HfPtSe4 (P1)

HfPtSe4 was built from HfPtSe4 (C2/m; itself made from PtSe2 by substitution) by rearranging the Hf and Pt atoms into a pattern of space group P1.

Method
We optimised the atoms and lattice with plane-wave rev-vdW-DF2 in Quantum ESPRESSO. We then ran the hybrid HSE06+D3(BJ) (VASP) on the result.

Computing times, on virtual CPUs of a shared Intel Xeon server
Method | k-points | One run
rev-vdW-DF2 (Quantum ESPRESSO) | 3×3×2 | 6.3 min on 16 CPUs
r2SCAN+D3(BJ) (VASP) | 3×3×2 | not given
TASK (GPAW) | 3×3×2 | not given
B1WC (VASP) | 2×2×1 | not given
HSE06+D3(BJ) (VASP) | 2×2×1 | not given
One run is the wall time to compute the 24-atom cell from scratch, at fixed geometry with those k-points, plus any analysis of its bands, orbitals and charges, which differs between methods.

Spin-orbit coupling is left out of the properties listed below, though the crystal holds Pt.

Properties
Property | rev-vdW-DF2 | HSE06+D3(BJ)
Band gap (eV) | 0.41 | 1.00
Formation energy (eV/atom) | −0.800 | n/a
Volume per atom (Å³) | 23.61 | n/a

In rev-vdW-DF2 the gap is indirect; the valence edge is mainly Se p; the conduction edge is mainly Se p and Pt d.

Stability
At 0 K, the machine-learned potential MACE-MPA-0+D3(BJ) finds no imaginary vibration at the zone centre. In rev-vdW-DF2 another ordering, of space group P-1, lies 33 meV/atom lower.

Structure
The crystal is triclinic (P1). Its primitive cell in POSCAR format:
HfPtSe4
1.0
-6.9585 1.835 -0.1752
-0.0476 7.1658 0.0882
-0.7548 -1.9116 -11.4288
Se Hf Pt
16 4 4
Direct
0.879 0.246 0.8516
0.9162 0.7126 0.8532
0.3732 0.389 0.9098
0.3291 0.8869 0.8897
0.1699 0.8474 0.6006
0.1355 0.3747 0.607
0.5815 0.0122 0.6369
0.6274 0.5236 0.6594
0.4129 0.9876 0.3509
0.3796 0.5134 0.3532
0.8272 0.1511 0.3904
0.8718 0.6624 0.4107
0.6262 0.5997 0.1036
0.661 0.1057 0.0973
0.1148 0.7487 0.1597
0.0817 0.272 0.1447
0.8817 0.1533 0.613
0.1258 0.2952 0.3709
0.3756 0.9553 0.1144
0.6337 0.0198 0.8582
0.8791 0.7055 0.6321
0.1236 0.8414 0.3804
0.3723 0.4221 0.1307
0.6214 0.5744 0.8814